Relaxed structures: LaGaSe2

In LaGaSe2, every Ga atom was replaced by Al or In. Each began in the structure of LaGaSe2, and the atoms and the lattice relaxed within its symmetry.

LaGaSe2 (Cm), relaxed in PBE0 (VASP):
{"group": "Cm", "cell": {"a": 8.369, "b": 8.604, "c": 5.886, "beta": 110.87}, "sites": [["Ga", "2a", 0.348, 0, 0.5853], ["Ga", "2a", 0.4353, 0.5, 0.5789], ["La", "4b", 0.4995, 0.2514, 0.9982], ["Se", "2a", 0.2835, 0.5, 0.1336], ["Se", "2a", 0.2853, 0, 0.1414], ["Se", "4b", 0.1435, 0.2397, 0.5762]]}

LaGaSe2 (Cm), relaxed in optB88-vdW (SIESTA):
{"group": "Cm", "cell": {"a": 8.388, "b": 8.779, "c": 5.956, "beta": 110.53}, "sites": [["Ga", "2a", 0.0863, 0, 0.418], ["Ga", "2a", 0.1366, 0.5, 0.4116], ["La", "4b", 0.4981, 0.2504, 0.9986], ["Se", "2a", 0.2153, 0.5, 0.8646], ["Se", "2a", 0.2171, 0, 0.8723], ["Se", "4b", 0.3552, 0.2552, 0.4242]]}

LaAlSe2 (Cm), relaxed in PBE0 (VASP):
{"group": "Cm", "cell": {"a": 8.433, "b": 8.454, "c": 5.944, "beta": 110.89}, "sites": [["Al", "2a", 0.3337, 0, 0.5765], ["Al", "2a", 0.4479, 0.5, 0.5719], ["La", "4b", 0.4991, 0.2517, 0.9985], ["Se", "2a", 0.2848, 0.5, 0.1423], ["Se", "2a", 0.2875, 0, 0.1481], ["Se", "4b", 0.143, 0.2362, 0.576]]}

LaAlSe2 (Cm), held on the lattice of LaGaSe2, relaxed in PBEsol (VASP):
{"group": "Cm", "cell": {"a": 8.241, "b": 8.536, "c": 5.826, "beta": 110.79}, "sites": [["Al", "2a", 0.3424, 0, 0.5797], ["Al", "2a", 0.44, 0.5, 0.5742], ["La", "4b", 0.0004, 0.2477, 0.0032], ["Se", "2a", 0.2812, 0.5, 0.1334], ["Se", "2a", 0.2868, 0, 0.1395], ["Se", "4b", 0.1435, 0.238, 0.5774]]}
